Relaxed structures: HfSnSi2O8

The Sn and Hf atoms of HfSnSi2O8 were arranged in different patterns on the sites that they share. All patterns used one cell of 24 atoms with 4 of these sites, and the atoms and the lattice relaxed.

HfSnSi2O8 (Pmmm), relaxed in PBEsol (VASP):
{"group": "Pmmm", "cell": {"a": 2.95, "b": 6.304, "c": 6.47}, "sites": [["Hf", "1c", 0, 0, 0.5], ["O", "2o", 0.5, 0.2802, 0], ["O", "2p", 0.5, 0.2203, 0.5], ["O", "2q", 0, 0, 0.1782], ["O", "2r", 0, 0.5, 0.3223], ["Si", "1b", 0.5, 0, 0], ["Si", "1h", 0.5, 0.5, 0.5], ["Sn", "1e", 0, 0.5, 0]]}
